Relaxed structures: Nb

One point defect at a time was put into pure Nb: Nb vacancy; H interstitial. The perfect cell has 32 atoms. Its lattice was held, and the atoms relaxed.

A neutral Nb vacancy in Nb (Im-3m), 32-atom cell, relaxed in r2SCAN:
{"group": "Fm-3m", "cell": {"a": 13.218}, "sites": [["Nb", "4b", 0, 0, 0.5], ["Nb", "8c", 0.25, 0.25, 0.25], ["Nb", "24d", 0, 0.25, 0.25], ["Nb", "24e", 0, 0, 0.2571], ["Nb", "32f", 0.1181, 0.1181, 0.1181], ["Nb", "32f", 0.1282, 0.1282, 0.3718]]}

A neutral H interstitial in Nb (Im-3m), 32-atom cell, relaxed in r2SCAN:
{"group": "I-42m", "cell": {"a": 9.347, "c": 13.218}, "sites": [["H", "2a", 0, 0, 0], ["Nb", "8i", 0.1244, 0.1244, 0.5626], ["Nb", "8i", 0.1251, 0.1251, 0.3133], ["Nb", "8i", 0.1255, 0.1255, 0.8114], ["Nb", "8i", 0.1297, 0.1297, 0.0656], ["Nb", "16j", 0.1237, 0.3738, 0.6881], ["Nb", "16j", 0.1246, 0.3741, 0.438]]}

A neutral H interstitial in Nb (Im-3m), 32-atom cell, relaxed in PBEsol:
{"group": "I-42m", "cell": {"a": 9.261, "c": 13.097}, "sites": [["H", "2a", 0, 0, 0], ["Nb", "8i", 0.1244, 0.1244, 0.5629], ["Nb", "8i", 0.1252, 0.1252, 0.3129], ["Nb", "8i", 0.1253, 0.1253, 0.8122], ["Nb", "8i", 0.1299, 0.1299, 0.0655], ["Nb", "16j", 0.1235, 0.3737, 0.6883], ["Nb", "16j", 0.1246, 0.3743, 0.4381]]}
